Relaxed structures: Ca2IrCuN2

In Ca2IrCuN2, every Ca atom was replaced by Mg or Sr. Each began in the structure of Ca2IrCuN2, and the atoms and the lattice relaxed within its symmetry.

Ca2IrCuN2 (Pmmm), relaxed in HSE06 (our DFT code):
{"group": "Pmmm", "cell": {"a": 3.672, "b": 3.731, "c": 7.071}, "sites": [["Ca", "2q", 0, 0, 0.2396], ["Cu", "1f", 0.5, 0.5, 0], ["Ir", "1h", 0.5, 0.5, 0.5], ["N", "1b", 0.5, 0, 0], ["N", "1g", 0, 0.5, 0.5]]}

Ca2IrCuN2 (Pmmm), relaxed in optB88-vdW (SIESTA):
{"group": "Pmmm", "cell": {"a": 3.722, "b": 3.763, "c": 6.948}, "sites": [["Ca", "2q", 0, 0, 0.2439], ["Cu", "1f", 0.5, 0.5, 0], ["Ir", "1h", 0.5, 0.5, 0.5], ["N", "1b", 0.5, 0, 0], ["N", "1g", 0, 0.5, 0.5]]}

Mg2IrCuN2 (Pmmm), unstable to distortion according to a learned potential, relaxed in PBEsol (our DFT code):
{"group": "Pmmm", "cell": {"a": 3.627, "b": 3.631, "c": 6.053}, "sites": [["Cu", "1f", 0.5, 0.5, 0], ["Ir", "1h", 0.5, 0.5, 0.5], ["Mg", "2q", 0, 0, 0.2409], ["N", "1b", 0.5, 0, 0], ["N", "1g", 0, 0.5, 0.5]]}

Mg2IrCuN2 (Pmmm), unstable to distortion according to a learned potential, relaxed in HSE06 (our DFT code):
{"group": "Pmmm", "cell": {"a": 3.605, "b": 3.672, "c": 6.137}, "sites": [["Cu", "1f", 0.5, 0.5, 0], ["Ir", "1h", 0.5, 0.5, 0.5], ["Mg", "2q", 0, 0, 0.2369], ["N", "1b", 0.5, 0, 0], ["N", "1g", 0, 0.5, 0.5]]}

Sr2IrCuN2 (Pmmm), relaxed in PBEsol (our DFT code):
{"group": "Pmmm", "cell": {"a": 3.717, "b": 3.727, "c": 7.585}, "sites": [["Cu", "1f", 0.5, 0.5, 0], ["Ir", "1h", 0.5, 0.5, 0.5], ["N", "1d", 0.5, 0, 0.5], ["N", "1e", 0, 0.5, 0], ["Sr", "2q", 0, 0, 0.2462]]}

Sr2IrCuN2 (Pmmm), relaxed in HSE06 (our DFT code):
{"group": "Pmmm", "cell": {"a": 3.716, "b": 3.783, "c": 7.71}, "sites": [["Cu", "1f", 0.5, 0.5, 0], ["Ir", "1h", 0.5, 0.5, 0.5], ["N", "1b", 0.5, 0, 0], ["N", "1g", 0, 0.5, 0.5], ["Sr", "2q", 0, 0, 0.2416]]}

Sr2IrCuN2 (Pmmm), relaxed in optB88-vdW (SIESTA):
{"group": "Pmmm", "cell": {"a": 3.769, "b": 3.822, "c": 7.602}, "sites": [["Cu", "1f", 0.5, 0.5, 0], ["Ir", "1h", 0.5, 0.5, 0.5], ["N", "1b", 0.5, 0, 0], ["N", "1g", 0, 0.5, 0.5], ["Sr", "2q", 0, 0, 0.2459]]}

Sr2IrCuN2 (Pmmm), held on the lattice of Ca2IrCuN2, relaxed in r2SCAN (our DFT code):
{"group": "Pmmm", "cell": {"a": 3.693, "b": 3.706, "c": 6.983}, "sites": [["Cu", "1f", 0.5, 0.5, 0], ["Ir", "1h", 0.5, 0.5, 0.5], ["N", "1b", 0.5, 0, 0], ["N", "1g", 0, 0.5, 0.5], ["Sr", "2q", 0, 0, 0.2456]]}

Sr2IrCuN2 (Pmmm), held on the lattice of Ca2IrCuN2, relaxed in PBEsol (our DFT code):
{"group": "Pmmm", "cell": {"a": 3.673, "b": 3.684, "c": 6.91}, "sites": [["Cu", "1f", 0.5, 0.5, 0], ["Ir", "1h", 0.5, 0.5, 0.5], ["N", "1d", 0.5, 0, 0.5], ["N", "1e", 0, 0.5, 0], ["Sr", "2q", 0, 0, 0.246]]}

Sr2IrCuN2 (Pmmm), held on the lattice of Ca2IrCuN2, relaxed in HSE06 (our DFT code):
{"group": "Pmmm", "cell": {"a": 3.672, "b": 3.731, "c": 7.07}, "sites": [["Cu", "1f", 0.5, 0.5, 0], ["Ir", "1h", 0.5, 0.5, 0.5], ["N", "1b", 0.5, 0, 0], ["N", "1g", 0, 0.5, 0.5], ["Sr", "2q", 0, 0, 0.2435]]}
